PtPdCu3 (Imm2)

This crystal was built from PtPdNi3 (Imm2; itself made from Ni by substitution) by replacing Ni by Cu.

How was it computed?
The geometry is from PBEsol (our DFT code, 420 eV cutoff) under symmetry constraints. Single-point runs followed with the hybrid HSE06 (our DFT code) and r2SCAN (VASP). Values from the machine-learned potential MACE-MPA-0 follow a separate relaxation.

Computing times, on virtual CPUs of a shared AMD EPYC server
Method | k-points | One run
PBEsol (our DFT code) | 14×14×14 | 1.9 min on 1 CPU
r2SCAN (VASP) | 14×14×14 | not given
HSE06 (our DFT code) | 11×11×11 | 87 s on 12 CPUs
MACE-MPA-0 | n/a | under 1 s on 1 CPU
PBEsol+DMFT (w2dynamics) | 14×14×14 | not given
One run is the wall time to compute the 5-atom cell from scratch, at fixed geometry with those k-points, plus any analysis of its bands, orbitals and charges, which differs between methods. DMFT's k-points and times are for primitive cells, which can have fewer atoms, and one run covers its bands and all the iterations of its loop.

HSE06 tends to make a metal's bands too wide and its moments too large, so a GGA is often nearer to measurement. The density of states is a broadened average over interpolated bands, and can be 20% or more from the value at the Fermi level itself.

Where are the atoms?
The crystal is orthorhombic (Imm2). Its primitive cell in extended XYZ format, in Å:
5
Lattice="-2.6718 0 0 0 3.6559 0 1.3359 -1.828 -6.5866" pbc="T T T"
Cu -1.336 1.828 -6.51
Cu -1.336 1.828 -4.029
Cu 0 0 -5.265
Pd 0 0 -2.738
Pt -1.336 1.828 -1.217

What does the calculation predict?
Property | Method and value
Formation energy (eV/atom) | PBEsol gives −0.073, MACE-MPA-0 gives −0.087
Volume per atom (Å³) | PBEsol gives 12.87, MACE-MPA-0 gives 13.55
Bulk modulus (GPa) | MACE-MPA-0 gives 160
Density of states at E_F (states/eV per atom) | PBEsol gives 0.54, HSE06 gives 0.30, r2SCAN gives 0.47

It has no band gap in PBEsol, and the states at the Fermi level are mainly Pt d and Pd d. It has none in HSE06 either. Dynamical mean-field theory (PBEsol+DMFT in w2dynamics; U = 5.1 eV and J = 0.7 eV on Pd d) describes the paramagnet at 600 K. Such results depend on U and J. The paramagnet is a Fermi liquid. It has a mass enhancement of 1.0 and no large unscreened d moment.

What has been measured?
A sample of this composition has been made, with a cell that fits Fm-3m (Wu et al., 2021).

What is known of its stability?
At 0 K, MACE-MPA-0 finds no imaginary vibration in a supercell of 40 atoms.